Relaxed structures: ScAs

In ScAs, one Sc atom in 16 was replaced by Mg or Ti. All runs used one cell of 32 atoms, in which the atoms and the lattice relaxed.

ScAs (P63/mmc), relaxed in r2SCAN (VASP):
{"group": "P6_3/mmc", "cell": {"a": 3.866, "c": 12.928}, "sites": [["As", "2a", 0, 0, 0], ["As", "2d", "1/3", "2/3", 0.75], ["Sc", "4f", "1/3", "2/3", 0.1218]]}

ScAs (P63/mmc), relaxed in PBEsol (VASP):
{"group": "P6_3/mmc", "cell": {"a": 3.821, "c": 12.792}, "sites": [["As", "2a", 0, 0, 0], ["As", "2c", "1/3", "2/3", 0.25], ["Sc", "4f", "1/3", "2/3", 0.6215]]}

ScAs (P63/mmc), relaxed in SG4 (VASP):
{"group": "P6_3/mmc", "cell": {"a": 3.813, "c": 12.797}, "sites": [["As", "2a", 0, 0, 0], ["As", "2c", "1/3", "2/3", 0.25], ["Sc", "4f", "1/3", "2/3", 0.6215]]}

Mg substituting for Sc in ScAs (P63/mmc), 1 in 16, relaxed in r2SCAN (VASP):
{"group": "P3m1", "cell": {"a": 7.736, "c": 12.924}, "sites": [["As", "1a", 0, 0, 0.2501], ["As", "1b", "1/3", "2/3", 0.001], ["As", "1b", "1/3", "2/3", 0.4999], ["As", "1c", "2/3", "1/3", 0.7498], ["As", "3d", 0.0008, 0.5004, 0.2496], ["As", "3d", 0.1688, 0.3376, 0.7513], ["As", "3d", 0.3326, 0.1663, 0], ["As", "3d", 0.3347, 0.1673, 0.4994], ["Mg", "1a", 0, 0, 0.6234], ["Sc", "1a", 0, 0, 0.8732], ["Sc", "1c", "2/3", "1/3", 0.1215], ["Sc", "1c", "2/3", "1/3", 0.3793], ["Sc", "3d", 0.0012, 0.5006, 0.8778], ["Sc", "3d", 0.1659, 0.3318, 0.3796], ["Sc", "3d", 0.1666, 0.3332, 0.1217], ["Sc", "3d", 0.5003, 0.0006, 0.6213]]}

Mg substituting for Sc in ScAs (P63/mmc), 1 in 16, relaxed in PBEsol (VASP):
{"group": "P3m1", "cell": {"a": 7.64, "c": 12.823}, "sites": [["As", "1a", 0, 0, 0.2501], ["As", "1b", "1/3", "2/3", 0.0008], ["As", "1b", "1/3", "2/3", 0.5], ["As", "1c", "2/3", "1/3", 0.7496], ["As", "3d", 0.001, 0.5005, 0.2496], ["As", "3d", 0.1695, 0.339, 0.7515], ["As", "3d", 0.3324, 0.1662, 0], ["As", "3d", 0.335, 0.1675, 0.4992], ["Mg", "1a", 0, 0, 0.6241], ["Sc", "1a", 0, 0, 0.8742], ["Sc", "1c", "2/3", "1/3", 0.1212], ["Sc", "1c", "2/3", "1/3", 0.3788], ["Sc", "3d", 0.0005, 0.5003, 0.8784], ["Sc", "3d", 0.166, 0.332, 0.3794], ["Sc", "3d", 0.1667, 0.3334, 0.1214], ["Sc", "3d", 0.5003, 0.0006, 0.6209]]}

Mg substituting for Sc in ScAs (P63/mmc), 1 in 16, relaxed in SG4 (VASP):
{"group": "P3m1", "cell": {"a": 7.624, "c": 12.829}, "sites": [["As", "1a", 0, 0, 0.25], ["As", "1b", "1/3", "2/3", 0.0007], ["As", "1b", "1/3", "2/3", 0.4999], ["As", "1c", "2/3", "1/3", 0.7495], ["As", "3d", 0.0009, 0.5004, 0.2497], ["As", "3d", 0.1695, 0.339, 0.7514], ["As", "3d", 0.3323, 0.1662, 0.9999], ["As", "3d", 0.3345, 0.1673, 0.4994], ["Mg", "1a", 0, 0, 0.6242], ["Sc", "1a", 0, 0, 0.8743], ["Sc", "1c", "2/3", "1/3", 0.1212], ["Sc", "1c", "2/3", "1/3", 0.3789], ["Sc", "3d", 0.0004, 0.5002, 0.8784], ["Sc", "3d", 0.166, 0.332, 0.3794], ["Sc", "3d", 0.1667, 0.3334, 0.1214], ["Sc", "3d", 0.5003, 0.0006, 0.6209]]}

Ti substituting for Sc in ScAs (P63/mmc), 1 in 16, relaxed in r2SCAN (VASP):
{"group": "P3m1", "cell": {"a": 7.702, "c": 12.866}, "sites": [["As", "1a", 0, 0, 0.2501], ["As", "1b", "1/3", "2/3", 0.5002], ["As", "1b", "1/3", "2/3", 0.9982], ["As", "1c", "2/3", "1/3", 0.7498], ["As", "3d", 0.1632, 0.3264, 0.7462], ["As", "3d", 0.3253, 0.1627, 0.5036], ["As", "3d", 0.3334, 0.1667, 0.9994], ["As", "3d", 0.5005, 0.001, 0.2511], ["Sc", "1a", 0, 0, 0.8768], ["Sc", "1c", "2/3", "1/3", 0.1224], ["Sc", "1c", "2/3", "1/3", 0.3816], ["Sc", "3d", 0.1665, 0.3331, 0.3788], ["Sc", "3d", 0.1666, 0.3333, 0.1217], ["Sc", "3d", 0.5, 0, 0.6214], ["Sc", "3d", 0.5007, 0.0015, 0.8775], ["Ti", "1a", 0, 0, 0.6219]]}

Ti substituting for Sc in ScAs (P63/mmc), 1 in 16, relaxed in PBEsol (VASP):
{"group": "P3m1", "cell": {"a": 7.603, "c": 12.759}, "sites": [["As", "1a", 0, 0, 0.2502], ["As", "1b", "1/3", "2/3", 0.5002], ["As", "1b", "1/3", "2/3", 0.9985], ["As", "1c", "2/3", "1/3", 0.7498], ["As", "3d", 0.1631, 0.3261, 0.7462], ["As", "3d", 0.3252, 0.1626, 0.5035], ["As", "3d", 0.3334, 0.1667, 0.9994], ["As", "3d", 0.5006, 0.0012, 0.2512], ["Sc", "1a", 0, 0, 0.8773], ["Sc", "1c", "2/3", "1/3", 0.1221], ["Sc", "1c", "2/3", "1/3", 0.3822], ["Sc", "3d", 0.1666, 0.3332, 0.3788], ["Sc", "3d", 0.1667, 0.3333, 0.1215], ["Sc", "3d", 0.5001, 0.0001, 0.6213], ["Sc", "3d", 0.5004, 0.0009, 0.8776], ["Ti", "1a", 0, 0, 0.6215]]}

Ti substituting for Sc in ScAs (P63/mmc), 1 in 16, relaxed in SG4 (VASP):
{"group": "P3m1", "cell": {"a": 7.588, "c": 12.762}, "sites": [["As", "1a", 0, 0, 0.2502], ["As", "1b", "1/3", "2/3", 0.5002], ["As", "1b", "1/3", "2/3", 0.9985], ["As", "1c", "2/3", "1/3", 0.7497], ["As", "3d", 0.163, 0.3259, 0.7461], ["As", "3d", 0.3251, 0.1625, 0.5035], ["As", "3d", 0.3335, 0.1667, 0.9993], ["As", "3d", 0.5006, 0.0012, 0.2512], ["Sc", "1a", 0, 0, 0.8775], ["Sc", "1c", "2/3", "1/3", 0.122], ["Sc", "1c", "2/3", "1/3", 0.3824], ["Sc", "3d", 0.1666, 0.3332, 0.3788], ["Sc", "3d", 0.1667, 0.3334, 0.1215], ["Sc", "3d", 0.5001, 0.0002, 0.6212], ["Sc", "3d", 0.5004, 0.0007, 0.8776], ["Ti", "1a", 0, 0, 0.6215]]}
